Relaxed structures: Ni3Fe

Films of Ni3Fe with (0001) faces were cut to different thicknesses. Each has the bulk's composition, and bare surfaces. The in-plane lattice was held at the bulk's, and all atoms relaxed.

Ni3Fe (P63/mmc), spin-polarized, relaxed in r2SCAN+rVV10:
{"group": "P6_3/mmc", "cell": {"a": 4.96, "c": 4.027}, "sites": [["Fe", "2d", "1/3", "2/3", 0.75], ["Ni", "6h", 0.1648, 0.3297, 0.25]]}

The (0001) surface of Ni3Fe (P63/mmc), 4.0 Å film, spin-polarized, relaxed in r2SCAN:
8
Lattice="4.9766 0 0 -2.4883 4.3099 0 0 0 15.005" pbc="T T F"
Fe 2.488 1.437 6.534
Ni 0 1.452 6.534
Ni -1.231 3.584 6.534
Ni 1.231 3.584 6.534
Ni 1.257 0.726 8.471
Ni 3.719 0.726 8.471
Fe 0 2.873 8.471
Ni 2.488 2.858 8.471

The (0001) surface of Ni3Fe (P63/mmc), 4.0 Å film, spin-polarized, relaxed in PBEsol:
8
Lattice="4.9388 0 0 -2.4694 4.2771 0 0 0 15.005" pbc="T T F"
Ni 0 1.437 6.528
Ni -1.225 3.559 6.528
Ni 1.225 3.559 6.528
Fe 2.469 1.426 6.556
Fe 0 2.851 8.449
Ni 1.244 0.718 8.477
Ni 3.695 0.718 8.477
Ni 2.469 2.84 8.477

The (0001) surface of Ni3Fe (P63/mmc), 4.0 Å film, spin-polarized, relaxed in r2SCAN+rVV10:
8
Lattice="4.9598 0 0 -2.4799 4.2953 0 0 0 15.005" pbc="T T F"
Ni 0 1.447 6.535
Fe 2.48 1.432 6.532
Ni -1.227 3.572 6.535
Ni 1.227 3.572 6.535
Ni 1.253 0.723 8.47
Ni 3.707 0.723 8.47
Ni 2.48 2.849 8.47
Fe 0 2.864 8.473

The (0001) surface of Ni3Fe (P63/mmc), 6.0 Å film, spin-polarized, relaxed in r2SCAN:
12
Lattice="4.9766 0 0 -2.4883 4.3099 0 0 0 17.0099" pbc="T T F"
Fe 2.488 1.437 6.526
Ni 0 1.454 6.515
Ni -1.229 3.583 6.515
Ni 1.229 3.583 6.515
Ni 1.224 0.706 8.505
Ni 3.753 0.706 8.505
Fe 0 2.873 8.505
Ni 2.488 2.897 8.505
Fe 2.488 1.437 10.484
Ni 0 1.454 10.495
Ni -1.229 3.583 10.495
Ni 1.229 3.583 10.495

The (0001) surface of Ni3Fe (P63/mmc), 6.0 Å film, spin-polarized, relaxed in PBEsol:
12
Lattice="4.9388 0 0 -2.4694 4.2771 0 0 0 17.0099" pbc="T T F"
Ni 0 1.443 6.526
Ni -1.22 3.556 6.526
Ni 1.22 3.556 6.526
Fe 2.469 1.426 6.55
Ni 1.217 0.703 8.505
Ni 3.721 0.703 8.505
Fe 0 2.851 8.505
Ni 2.469 2.871 8.505
Ni 0 1.443 10.484
Fe 2.469 1.426 10.46
Ni -1.22 3.556 10.484
Ni 1.22 3.556 10.484

The (0001) surface of Ni3Fe (P63/mmc), 6.0 Å film, spin-polarized, relaxed in r2SCAN+rVV10:
12
Lattice="4.9598 0 0 -2.4799 4.2953 0 0 0 17.0099" pbc="T T F"
Ni 0 1.449 6.519
Fe 2.48 1.432 6.527
Ni -1.225 3.571 6.519
Ni 1.225 3.571 6.519
Ni 1.22 0.704 8.505
Ni 3.74 0.704 8.505
Fe 0 2.864 8.505
Ni 2.48 2.887 8.505
Ni 0 1.449 10.491
Fe 2.48 1.432 10.483
Ni -1.225 3.571 10.491
Ni 1.225 3.571 10.491

The (0001) surface of Ni3Fe (P63/mmc), 8.0 Å film, spin-polarized, relaxed in r2SCAN:
16
Lattice="4.9766 0 0 -2.4883 4.3099 0 0 0 19.0149" pbc="T T F"
Fe 2.488 1.437 6.504
Ni 0 1.458 6.509
Ni -1.226 3.581 6.509
Ni 1.226 3.581 6.509
Ni 1.228 0.709 8.487
Ni 3.748 0.709 8.487
Fe 0 2.873 8.503
Ni 2.488 2.892 8.487
Ni 0 1.418 10.528
Fe 2.488 1.437 10.512
Ni -1.26 3.601 10.528
Ni 1.26 3.601 10.528
Ni 1.263 0.729 12.506
Ni 3.714 0.729 12.506
Fe 0 2.873 12.511
Ni 2.488 2.852 12.506

The (0001) surface of Ni3Fe (P63/mmc), 8.0 Å film, spin-polarized, relaxed in PBEsol:
16
Lattice="4.9388 0 0 -2.4694 4.2771 0 0 0 19.0149" pbc="T T F"
Ni 0 1.444 6.529
Fe 2.469 1.426 6.541
Ni -1.219 3.555 6.529
Ni 1.219 3.555 6.529
Ni 1.224 0.706 8.502
Ni 3.715 0.706 8.502
Fe 0 2.851 8.498
Ni 2.469 2.864 8.502
Ni 0 1.413 10.513
Fe 2.469 1.426 10.516
Ni -1.246 3.571 10.513
Ni 1.246 3.571 10.513
Ni 1.251 0.722 12.485
Ni 3.688 0.722 12.485
Ni 2.469 2.833 12.485
Fe 0 2.851 12.474

The (0001) surface of Ni3Fe (P63/mmc), 8.0 Å film, spin-polarized, relaxed in r2SCAN+rVV10:
16
Lattice="4.9598 0 0 -2.4799 4.2953 0 0 0 19.0149" pbc="T T F"
Fe 2.48 1.432 6.508
Ni 0 1.452 6.515
Ni -1.222 3.569 6.515
Ni 1.222 3.569 6.515
Ni 1.224 0.707 8.49
Ni 3.735 0.707 8.49
Fe 0 2.864 8.506
Ni 2.48 2.882 8.49
Ni 0 1.414 10.525
Fe 2.48 1.432 10.509
Ni -1.256 3.588 10.525
Ni 1.256 3.588 10.525
Ni 1.258 0.726 12.5
Ni 3.702 0.726 12.5
Ni 2.48 2.843 12.5
Fe 0 2.864 12.507
